Relaxed structures: Al4P3As

Biaxial strain was applied to Al4P3As in the (001) plane. Positive strain is tensile. The atoms and the rest of the lattice relaxed, so that the only stress is the imposed one.

Al4P3As (P-4m2), +0.75% biaxial strain in the (001) plane, relaxed in PBE (VASP):
{"group": "P-4m2", "cell": {"a": 3.964, "c": 11.028}, "sites": [["Al", "2g", 0, 0.5, 0.1225], ["Al", "2g", 0, 0.5, 0.6322], ["As", "1d", 0, 0, 0.5], ["P", "1a", 0, 0, 0], ["P", "2f", 0.5, 0.5, 0.2451]]}

Al4P3As (P-4m2), +1.5% biaxial strain in the (001) plane, relaxed in PBE (VASP):
{"group": "P-4m2", "cell": {"a": 3.993, "c": 10.945}, "sites": [["Al", "2g", 0, 0.5, 0.1224], ["Al", "2g", 0, 0.5, 0.6323], ["As", "1d", 0, 0, 0.5], ["P", "1a", 0, 0, 0], ["P", "2f", 0.5, 0.5, 0.245]]}

Al4P3As (P-4m2), +2.25% biaxial strain in the (001) plane, relaxed in PBE (VASP):
{"group": "P-4m2", "cell": {"a": 4.023, "c": 10.861}, "sites": [["Al", "2g", 0, 0.5, 0.1224], ["Al", "2g", 0, 0.5, 0.6323], ["As", "1d", 0, 0, 0.5], ["P", "1a", 0, 0, 0], ["P", "2f", 0.5, 0.5, 0.2449]]}

Al4P3As (P-4m2), +2.25% biaxial strain in the (001) plane, other dimensions held, relaxed in PBE (VASP):
{"group": "P-4m2", "cell": {"a": 4.023, "c": 11.11}, "sites": [["Al", "2g", 0, 0.5, 0.1224], ["Al", "2g", 0, 0.5, 0.6321], ["As", "1d", 0, 0, 0.5], ["P", "1a", 0, 0, 0], ["P", "2f", 0.5, 0.5, 0.2451]]}
